Computed properties of Ti3Co5Al4 (Pmm2)

The starting structure is that of TiCo3 (Pm-3m), with 4/9 of the Co replaced by Al in one ordered arrangement.

We optimised the atoms and lattice with plane-wave PBEsol in our DFT code, keeping the symmetry. We then ran r2SCAN (VASP) on the result. For comparison we relaxed it with the machine-learned potential PET-OMat-S.

Computing times, on virtual CPUs of a shared AMD EPYC server
Method | k-points | One run
PBEsol (our DFT code) | 11×8×3 | 98 s on 2 CPUs
r2SCAN (VASP) | 11×8×3 | not given
TASK (VASP) | 11×8×3 | not given
PET-OMat-S | n/a | under 1 s on 1 CPU
PBEsol+DMFT (w2dynamics) | 12×8×4 | not given
One run is the wall time to compute the 12-atom cell from scratch, at fixed geometry with those k-points, plus any analysis of its bands, orbitals and charges, which differs between methods. DMFT's k-points and times are for primitive cells, which can have fewer atoms, and one run covers its bands and all the iterations of its loop.

A machine-learned potential finds that this structure, once disturbed, distorts and gains at least 10 meV per atom. The density of states is a broadened average over interpolated bands, and can be 20% or more from the value at the Fermi level itself. Bulk Ti3Co5Al4 was computed with parallel spins. At its relaxed geometry under PBEsol, the lower of two antiparallel starts ends within 15 meV per magnetic atom, so the true order is left open.

The crystal is orthorhombic (Pmm2). Its primitive cell in POSCAR format:
Ti3Co5Al4
1.0
0 -2.8589 0
0 0 4.0705
-13.0744 0 0
Al Ti Co
4 3 5
Direct
0.5 0 0.1717
0.5 0.5 0.2962
0 0.5 0.5148
0 0.5 0.8301
0 0 0.9901
0 0 0.3627
0 0 0.6756
0.5 0.5 0.9817
0 0.5 0.1384
0.5 0 0.5278
0.5 0.5 0.6774
0.5 0 0.8335

Property | PBEsol | PET-OMat-S | r2SCAN
Formation energy (eV/atom) | −0.431 | −0.414 | n/a
Spin moment per atom (μB) | 0.07 | n/a | 0.19
Volume per atom (Å³) | 12.68 | 13.09 | n/a
Density of states within 0.4 eV of E_F (states/eV per atom) | 0.72 | n/a | 0.57

It has no band gap in PBEsol, and the states at the Fermi level are mainly Co d and Ti d. The force field EAM disagrees on the volume per atom, giving 14.50 Å³. The hybrid HSE06 in our DFT code has no result, as its electronic state failed the program's own checks. Dynamical mean-field theory (PBEsol+DMFT in w2dynamics; U = 7.3 eV and J = 0.88 eV on Co d; U = 3.7 eV and J = 0.57 eV on Ti d) describes the paramagnet at 600 K. Such results depend on U and J. The paramagnet is a Fermi liquid. It has a mass enhancement of 1.5 and no large unscreened d moment.

At 0 K, PET-OMat-S finds it unstable, with imaginary vibration at the zone centre (down to 34i cm⁻¹).